Trigonal CrNiCl6 from first principles

CrNiCl6 was built from CrFeCl6 (R3; itself made from FeCl3 by substitution) by replacing Fe by Ni.

How was it computed?
We optimised the atoms and lattice with plane-wave rev-vdW-DF2 in VASP, keeping the symmetry.

Computing times, on virtual CPUs of a shared server
Method | k-points | One run
rev-vdW-DF2 (VASP) | 7×7×7 | 3.8 min on 12 CPUs
One run is the wall time to compute the 8-atom cell from scratch, at fixed geometry with those k-points, plus any analysis of its bands, orbitals and charges, which differs between methods.

The density of states is a broadened average over interpolated bands, and can be 20% or more from the value at the Fermi level itself. rev-vdW-DF2 often misses the gap of magnetic compounds like this one. Bulk CrNiCl6 was computed with one antiparallel order, which can lower its symmetry. At its relaxed geometry under rev-vdW-DF2, the parallel order ends about 15 meV per magnetic atom lower, so the moment, gap and stability given are not the ground state's. A review of the runs doubts the spin moment per atom, formation energy, density of states and band gap from PBE (CP2K), as the run may have ended in a false, metastable or unconverged electronic or spin state.

Where are the atoms?
The crystal is trigonal (R3). Its primitive cell in fractional coordinates:
a, b, c = 6.573, 6.573, 6.573 Å; α, β, γ = 53.14°, 53.14°, 53.14°
Cl 0.9206 0.5694 0.2768
Cl 0.2768 0.9206 0.5694
Cl 0.4313 0.7277 0.074
Cl 0.7277 0.074 0.4313
Cl 0.074 0.4313 0.7277
Cl 0.5694 0.2768 0.9206
Cr 0.3337 0.3337 0.3337
Ni 0.6666 0.6666 0.6666

What does the calculation predict?
Method | Formation energy (eV/atom) | Spin moment per atom (μB) | Volume per atom (Å³) | Density of states at E_F (states/eV per atom)
rev-vdW-DF2 | −0.956 | 0.24 | 21.07 | 0.86

It has no band gap in rev-vdW-DF2, and the states at the Fermi level are mainly Cl p, Ni d and Cr d. Local-orbital PBE in the program CP2K disagrees on the density of states at E_F, giving 1.71 states/eV per atom.